Relaxed structures: K2TaNbO6

Biaxial strain was applied to K2TaNbO6 in the (001) plane. Positive strain is tensile. The atoms and the rest of the lattice relaxed, so that the only stress is the imposed one.

K2TaNbO6 (P4mm), -1.6% biaxial strain in the (001) plane, relaxed in PBE (VASP):
{"group": "P4mm", "cell": {"a": 3.947, "c": 8.461}, "sites": [["K", "1b", 0.5, 0.5, 0.2542], ["K", "1b", 0.5, 0.5, 0.7519], ["Nb", "1a", 0, 0, 0.5126], ["O", "1a", 0, 0, 0.231], ["O", "1a", 0, 0, 0.731], ["O", "2c", 0, 0.5, 0.4869], ["O", "2c", 0, 0.5, 0.9846], ["Ta", "1a", 0, 0, 0.0111]]}

K2TaNbO6 (P4mm), -0.8% biaxial strain in the (001) plane, relaxed in PBE (VASP):
{"group": "P4mm", "cell": {"a": 3.979, "c": 8.317}, "sites": [["K", "1b", 0.5, 0.5, 0.2518], ["K", "1b", 0.5, 0.5, 0.7495], ["Nb", "1a", 0, 0, 0.5094], ["O", "1a", 0, 0, 0.2336], ["O", "1a", 0, 0, 0.7335], ["O", "2c", 0, 0.5, 0.4882], ["O", "2c", 0, 0.5, 0.9862], ["Ta", "1a", 0, 0, 0.0082]]}

K2TaNbO6 (P4mm), +0.8% biaxial strain in the (001) plane, relaxed in PBE (VASP):
{"group": "P4mm", "cell": {"a": 4.044, "c": 8.147}, "sites": [["K", "1b", 0.5, 0.5, 0.2491], ["K", "1b", 0.5, 0.5, 0.7466], ["Nb", "1a", 0, 0, 0.5046], ["O", "1a", 0, 0, 0.2369], ["O", "1a", 0, 0, 0.7365], ["O", "2c", 0, 0.5, 0.4901], ["O", "2c", 0, 0.5, 0.9886], ["Ta", "1a", 0, 0, 0.0038]]}

K2TaNbO6 (P4mm), +1.6% biaxial strain in the (001) plane, relaxed in PBE (VASP):
{"group": "P4mm", "cell": {"a": 4.076, "c": 8.088}, "sites": [["K", "1b", 0.5, 0.5, 0.2482], ["K", "1b", 0.5, 0.5, 0.7456], ["Nb", "1a", 0, 0, 0.5025], ["O", "1a", 0, 0, 0.2382], ["O", "1a", 0, 0, 0.7377], ["O", "2c", 0, 0.5, 0.4908], ["O", "2c", 0, 0.5, 0.9896], ["Ta", "1a", 0, 0, 0.0018]]}

K2TaNbO6 (P4mm), +1.6% biaxial strain in the (001) plane, other dimensions held, relaxed in PBE (VASP):
{"group": "P4mm", "cell": {"a": 4.076, "c": 8.22}, "sites": [["K", "1b", 0.5, 0.5, 0.25], ["K", "1b", 0.5, 0.5, 0.7476], ["Nb", "1a", 0, 0, 0.5062], ["O", "1a", 0, 0, 0.2347], ["O", "1a", 0, 0, 0.7344], ["O", "2c", 0, 0.5, 0.4901], ["O", "2c", 0, 0.5, 0.9883], ["Ta", "1a", 0, 0, 0.0052]]}
